Computed properties of Sn2CdS3 (Cmmm)

Sn2CdS3 was modelled from Sn2HgS3 (Imm2) by replacing Hg by Cd, then rearranging the Sn and Cd atoms into a pattern of space group Cmmm.

Method
We optimised the atoms and lattice with plane-wave r2SCAN in our DFT code, keeping the symmetry. For comparison we relaxed it with PBEsol (our DFT code) and the machine-learned potential MACE-MPA-0.

Computing times, on virtual CPUs of a shared AMD EPYC server
Method | k-points | One run
r2SCAN (our DFT code) | 6×6×6 | 2 min on 1 CPU
r2SCAN (VASP) | 6×6×6 | not given
PBEsol (our DFT code) | 6×6×6 | 69 s on 1 CPU
OFR2 (VASP) | 6×6×6 | not given
r2SCAN+D3(BJ) (our DFT code) | 6×6×6 | 73 s on 1 CPU
HSE06 (our DFT code) | 6×6×6 | 94 s on 12 CPUs
MACE-MPA-0 | n/a | under 1 s on 1 CPU
One run is the wall time to compute the 12-atom cell from scratch, at fixed geometry with those k-points, plus any analysis of its bands, orbitals and charges, which differs between methods.

A machine-learned potential finds that this structure, once disturbed, distorts and gains at least 27 meV per atom. The formation energy's elemental references include the S8 molecule. The density of states is a broadened average over interpolated bands, and can be 20% or more from the value at the Fermi level itself.

Structure
data_Sn2CdS3
_symmetry_space_group_name_H-M 'Cmmm'
_symmetry_Int_Tables_number 65
_cell_length_a 5.708
_cell_length_b 17
_cell_length_c 5.706
_cell_angle_alpha 90
_cell_angle_beta 90
_cell_angle_gamma 90
loop_
_atom_site_label
_atom_site_fract_x
_atom_site_fract_y
_atom_site_fract_z
S1 0 0 0
S2 0 0.5 0.5
S3 0 0.334 0
S4 0 0.1723 0.5
Sn1 0 0.1689 0
Cd1 0 0.333 0.5
Sn2 0 0.5 0
Sn3 0 0 0.5

Properties
Property | Method and value
Formation energy (eV/atom) | r2SCAN gives −0.495, PBEsol gives −0.477, MACE-MPA-0 gives −0.416
Volume per atom (Å³) | r2SCAN gives 23.07, PBEsol gives 22.30, MACE-MPA-0 gives 23.71
Bulk modulus (GPa) | PBEsol gives 66, MACE-MPA-0 gives 56
Density of states within 0.4 eV of E_F (states/eV per atom) | r2SCAN gives 0.12, PBEsol gives 0.15

It has no band gap in r2SCAN. It has none in HSE06 either.

Stability
At 0 K, PBEsol finds no imaginary vibration at the zone centre, though MACE-MPA-0 finds it unstable, with imaginary vibration at the zone centre (down to 57i cm⁻¹). In r2SCAN another ordering, of space group I4/mmm, lies 18 meV/atom lower.